Relaxed structures: LiCl

Biaxial strain was applied to LiCl in the (001) plane. Positive strain is tensile. The atoms and the rest of the lattice relaxed, so that the only stress is the imposed one.

LiCl (Fm-3m), -2% biaxial strain in the (001) plane, relaxed in PBEsol (our DFT code):
{"group": "I4/mmm", "cell": {"a": 3.509, "c": 5.135}, "sites": [["Cl", "2b", 0, 0, 0.5], ["Li", "2a", 0, 0, 0]]}

LiCl (Fm-3m), -2% biaxial strain in the (001) plane, relaxed in r2SCAN (our DFT code):
{"group": "I4/mmm", "cell": {"a": 3.542, "c": 5.19}, "sites": [["Cl", "2b", 0, 0, 0.5], ["Li", "2a", 0, 0, 0]]}

LiCl (Fm-3m), -2% biaxial strain in the (001) plane, relaxed in PBE (CP2K):
{"group": "I4/mmm", "cell": {"a": 3.575, "c": 5.239}, "sites": [["Cl", "2b", 0, 0, 0.5], ["Li", "2a", 0, 0, 0]]}

LiCl (Fm-3m), -1% biaxial strain in the (001) plane, relaxed in PBEsol (our DFT code):
{"group": "I4/mmm", "cell": {"a": 3.545, "c": 5.099}, "sites": [["Cl", "2b", 0, 0, 0.5], ["Li", "2a", 0, 0, 0]]}

LiCl (Fm-3m), -1% biaxial strain in the (001) plane, relaxed in r2SCAN (our DFT code):
{"group": "I4/mmm", "cell": {"a": 3.578, "c": 5.15}, "sites": [["Cl", "2b", 0, 0, 0.5], ["Li", "2a", 0, 0, 0]]}

LiCl (Fm-3m), -1% biaxial strain in the (001) plane, relaxed in PBE (CP2K):
{"group": "I4/mmm", "cell": {"a": 3.612, "c": 5.199}, "sites": [["Cl", "2b", 0, 0, 0.5], ["Li", "2a", 0, 0, 0]]}

LiCl (Fm-3m), +1% biaxial strain in the (001) plane, relaxed in PBEsol (our DFT code):
{"group": "I4/mmm", "cell": {"a": 3.617, "c": 5.031}, "sites": [["Cl", "2b", 0, 0, 0.5], ["Li", "2a", 0, 0, 0]]}

LiCl (Fm-3m), +1% biaxial strain in the (001) plane, relaxed in r2SCAN (our DFT code):
{"group": "I4/mmm", "cell": {"a": 3.651, "c": 5.076}, "sites": [["Cl", "2b", 0, 0, 0.5], ["Li", "2a", 0, 0, 0]]}

LiCl (Fm-3m), +1% biaxial strain in the (001) plane, relaxed in PBE (CP2K):
{"group": "I4/mmm", "cell": {"a": 3.685, "c": 5.124}, "sites": [["Cl", "2b", 0, 0, 0.5], ["Li", "2a", 0, 0, 0]]}

LiCl (Fm-3m), +2% biaxial strain in the (001) plane, relaxed in PBEsol (our DFT code):
{"group": "I4/mmm", "cell": {"a": 3.653, "c": 5.0}, "sites": [["Cl", "2b", 0, 0, 0.5], ["Li", "2a", 0, 0, 0]]}

LiCl (Fm-3m), +2% biaxial strain in the (001) plane, relaxed in r2SCAN (our DFT code):
{"group": "I4/mmm", "cell": {"a": 3.687, "c": 5.042}, "sites": [["Cl", "2b", 0, 0, 0.5], ["Li", "2a", 0, 0, 0]]}

LiCl (Fm-3m), +2% biaxial strain in the (001) plane, relaxed in PBE (CP2K):
{"group": "I4/mmm", "cell": {"a": 3.721, "c": 5.089}, "sites": [["Cl", "2b", 0, 0, 0.5], ["Li", "2a", 0, 0, 0]]}

LiCl (Fm-3m), +2% biaxial strain in the (001) plane, other dimensions held, relaxed in PBEsol (our DFT code):
{"group": "I4/mmm", "cell": {"a": 3.653, "c": 5.064}, "sites": [["Cl", "2b", 0, 0, 0.5], ["Li", "2a", 0, 0, 0]]}

LiCl (Fm-3m), +2% biaxial strain in the (001) plane, other dimensions held, relaxed in r2SCAN (our DFT code):
{"group": "I4/mmm", "cell": {"a": 3.687, "c": 5.112}, "sites": [["Cl", "2b", 0, 0, 0.5], ["Li", "2a", 0, 0, 0]]}

LiCl (Fm-3m), +2% biaxial strain in the (001) plane, other dimensions held, relaxed in PBE (CP2K):
{"group": "I4/mmm", "cell": {"a": 3.721, "c": 5.16}, "sites": [["Cl", "2b", 0, 0, 0.5], ["Li", "2a", 0, 0, 0]]}
